Relaxed structures: Zn3Si2GeN6

In Zn3Si2GeN6, one Si atom in 6 was replaced by Al or Ga. All runs used one cell of 36 atoms, in which the atoms and the lattice relaxed.

Al substituting for Si in Zn3Si2GeN6 (P31m), 1 in 6, spin-polarized, relaxed in PBE (VASP):
{"group": "R3", "cell": {"a": 9.363, "c": 15.91}, "sites": [["Al", "3a", 0, 0, 0.4489], ["Ge", "9b", 0.0004, 0.6639, 0.7859], ["N", "3a", 0, 0, 0.2229], ["N", "3a", 0, 0, 0.5624], ["N", "3a", 0, 0, 0.8887], ["N", "9b", 0.0005, 0.6669, 0.2324], ["N", "9b", 0.0007, 0.3335, 0.8887], ["N", "9b", 0.2092, 0.4372, 0.074], ["N", "9b", 0.2145, 0.4497, 0.4095], ["N", "9b", 0.2154, 0.0998, 0.0757], ["Si", "3a", 0, 0, 0.1173], ["Si", "3a", 0, 0, 0.7832], ["Si", "9b", 0.0004, 0.331, 0.1163], ["Zn", "9b", 0.2188, 0.4471, 0.2757], ["Zn", "9b", 0.219, 0.4458, 0.9427], ["Zn", "9b", 0.2195, 0.4468, 0.608]]}

Ga substituting for Si in Zn3Si2GeN6 (P31m), 1 in 6, spin-polarized, relaxed in PBE (VASP):
{"group": "R3", "cell": {"a": 9.383, "c": 15.932}, "sites": [["Ga", "3a", 0, 0, 0.4516], ["Ge", "9b", 0.0011, 0.6643, 0.7856], ["N", "3a", 0, 0, 0.2228], ["N", "3a", 0, 0, 0.5683], ["N", "3a", 0, 0, 0.8885], ["N", "9b", 0.0005, 0.3333, 0.8884], ["N", "9b", 0.0005, 0.6667, 0.2319], ["N", "9b", 0.2066, 0.4316, 0.0727], ["N", "9b", 0.2142, 0.4493, 0.4097], ["N", "9b", 0.2154, 0.0999, 0.0756], ["Si", "3a", 0, 0, 0.1171], ["Si", "3a", 0, 0, 0.783], ["Si", "9b", 0.0034, 0.3365, 0.7828], ["Zn", "9b", 0.2171, 0.4438, 0.2765], ["Zn", "9b", 0.219, 0.4456, 0.9422], ["Zn", "9b", 0.2195, 0.4468, 0.6075]]}
